Relaxed structures: GeSi3

One point defect at a time was put into GeSi3: Si vacancy; Ge vacancy. The perfect cell has 32 atoms. Its lattice was held, and the atoms relaxed.

GeSi3 (R-3), relaxed in PBE (GPAW):
{"group": "R-3", "cell": {"a": 9.574, "c": 5.833}, "sites": [["Ge", "6c", 0, 0, 0.2122], ["Si", "18f", 0.0326, 0.7626, 0.2715]]}

A neutral Si vacancy in GeSi3 (R-3), 32-atom cell, relaxed in PBE (GPAW):
31
Lattice="0 5.5275 -7.7778 4.7869 -2.7637 -7.7778 -4.7869 -2.7637 -7.7778" pbc="T T T"
Ge -0.185 -0.021 -21.984
Ge 0.002 0.022 -18.735
Ge -0.062 0.016 -16.241
Si -1.496 -1.936 -15.905
Si 2.358 -0.086 -15.788
Si -0.95 2.285 -15.841
Si -1.031 -3.239 -13.967
Si -2.453 2.521 -13.946
Si 2.361 1.403 -13.599
Si -2.394 0.28 -13.254
Si 0.971 -2.251 -13.232
Ge 0.125 0.059 -12.993
Si 3.6 -0.385 -12.105
Si -2.427 -3.099 -12.016
Si -1.469 3.577 -12.022
Si -3.898 0.516 -11.359
Si 2.368 2.888 -11.411
Si 1.435 -3.553 -11.293
Ge -0.04 0.056 -10.475
Si -1.47 -1.959 -10.076
Si 2.378 -0.24 -10.054
Si -1.06 2.307 -10.019
Si 2.348 -2.485 -9.368
Si 0.997 3.258 -9.403
Si -3.377 -0.767 -9.346
Si -2.42 0.373 -7.406
Si 1.407 1.988 -7.399
Si 1.125 -2.342 -7.317
Ge 0.034 -0.052 -7.065
Ge -0.095 0.089 -4.578
Ge -0.021 -0.018 -1.168

A neutral Ge vacancy in GeSi3 (R-3), 32-atom cell, relaxed in PBE (GPAW):
{"group": "R3", "cell": {"a": 9.574, "c": 23.334}, "sites": [["Ge", "3a", 0, 0, 0.1942], ["Ge", "3a", 0, 0, 0.2999], ["Ge", "3a", 0, 0, 0.4447], ["Ge", "3a", 0, 0, 0.5517], ["Ge", "3a", 0, 0, 0.6968], ["Ge", "3a", 0, 0, 0.8025], ["Ge", "3a", 0, 0, 0.9983], ["Si", "9b", 0.0253, 0.2553, 0.06], ["Si", "9b", 0.0333, 0.2683, 0.3146], ["Si", "9b", 0.0357, 0.2729, 0.8128], ["Si", "9b", 0.0421, 0.2786, 0.5661], ["Si", "9b", 0.0961, 0.7023, 0.8505], ["Si", "9b", 0.0968, 0.7089, 0.0972], ["Si", "9b", 0.0981, 0.6996, 0.3486], ["Si", "9b", 0.1035, 0.6921, 0.6032]]}
